Computed properties of Pt2Cu2Te3S (I4/mmm)

Pt2Cu2Te3S was derived from SnCuSe2 (P4/mmm; itself made from AgSnS2 by substitution) by replacing Sn by Pb, then replacing Se by Te, then replacing Pb by Pt, then replacing 25% of the Te by S in an ordered pattern.

How was it computed?
r2SCAN: meta-GGA DFT (our DFT code), gave the structure
PBEsol: plane-wave DFT (GPAW), relaxed for itself
SevenNet-l3i5: machine-learned potential, relaxed for itself

Computing times, on virtual CPUs of a shared Intel Xeon (Granite Rapids) server
Method | k-points | One run
r2SCAN (our DFT code) | 7×7×7 | 1.9 min on 1 CPU
r2SCAN (VASP) | 7×7×7 | not given
PBEsol (GPAW) | 7×7×7 | not given
SevenNet-l3i5 | n/a | under 1 s on 1 CPU
One run is the wall time to compute the 8-atom cell from scratch, at fixed geometry with those k-points, plus any analysis of its bands, orbitals and charges, which differs between methods.

A machine-learned potential finds that this structure, once disturbed, distorts and gains at least 113 meV per atom. The density of states is a broadened average over interpolated bands, and can be 20% or more from the value at the Fermi level itself. The formation energy's elemental references include the S8 molecule.

Where are the atoms?
The crystal is tetragonal (I4/mmm). Its primitive cell in POSCAR format:
Pt2Cu2Te3S
1.0
-3.7969 3.7969 0
-3.7969 -3.7969 0
3.7969 0 5.4416
Cu S Te Pt
2 1 3 2
Direct
0.0206 0.0206 0.0412
0.4794 0.4794 0.9588
0.25 0.25 0.5
0.75 0.75 0.5
0 0.5 0
0.5 0 0
0.25 0.75 0.5
0.75 0.25 0.5

What is known of its stability?
At 0 K, SevenNet-l3i5 finds it unstable, with imaginary vibration at the zone centre (down to 64i cm⁻¹).

What does the calculation predict?
Method | Formation energy (eV/atom) | Volume per atom (Å³) | Bulk modulus (GPa) | Density of states within 0.4 eV of E_F (states/eV per atom)
r2SCAN | −0.037 | 19.61 | n/a | 0.51
PBEsol | −0.044 | 19.02 | n/a | 0.52
SevenNet-l3i5 | 0.015 | 19.92 | 107 | n/a

It has no band gap in r2SCAN.